Relaxed structures: LuNbSe4

Biaxial strain was applied to LuNbSe4 in the (0001) plane. Positive strain is tensile. The atoms and the rest of the lattice relaxed, so that the only stress is the imposed one.

LuNbSe4 (P-6m2), -1% biaxial strain in the (0001) plane, relaxed in PBE+D3(BJ):
{"group": "P-6m2", "cell": {"a": 3.492, "c": 13.067}, "sites": [["Lu", "1f", "2/3", "1/3", 0.5], ["Nb", "1c", "1/3", "2/3", 0], ["Se", "2h", "1/3", "2/3", 0.3552], ["Se", "2i", "2/3", "1/3", 0.1272]]}

LuNbSe4 (P-6m2), -0.5% biaxial strain in the (0001) plane, relaxed in PBE+D3(BJ):
{"group": "P-6m2", "cell": {"a": 3.51, "c": 13.02}, "sites": [["Lu", "1f", "2/3", "1/3", 0.5], ["Nb", "1c", "1/3", "2/3", 0], ["Se", "2h", "1/3", "2/3", 0.3553], ["Se", "2i", "2/3", "1/3", 0.1272]]}

LuNbSe4 (P-6m2), +0.5% biaxial strain in the (0001) plane, relaxed in PBE+D3(BJ):
{"group": "P-6m2", "cell": {"a": 3.545, "c": 12.93}, "sites": [["Lu", "1f", "2/3", "1/3", 0.5], ["Nb", "1c", "1/3", "2/3", 0], ["Se", "2h", "1/3", "2/3", 0.3555], ["Se", "2i", "2/3", "1/3", 0.1271]]}

LuNbSe4 (P-6m2), +1% biaxial strain in the (0001) plane, relaxed in PBE+D3(BJ):
{"group": "P-6m2", "cell": {"a": 3.563, "c": 12.88}, "sites": [["Lu", "1f", "2/3", "1/3", 0.5], ["Nb", "1c", "1/3", "2/3", 0], ["Se", "2h", "1/3", "2/3", 0.3556], ["Se", "2i", "2/3", "1/3", 0.1272]]}

LuNbSe4 (P-6m2), +1% biaxial strain in the (0001) plane, other dimensions held, relaxed in PBE+D3(BJ):
{"group": "P-6m2", "cell": {"a": 3.563, "c": 12.973}, "sites": [["Lu", "1f", "2/3", "1/3", 0.5], ["Nb", "1c", "1/3", "2/3", 0], ["Se", "2h", "1/3", "2/3", 0.3564], ["Se", "2i", "2/3", "1/3", 0.1264]]}
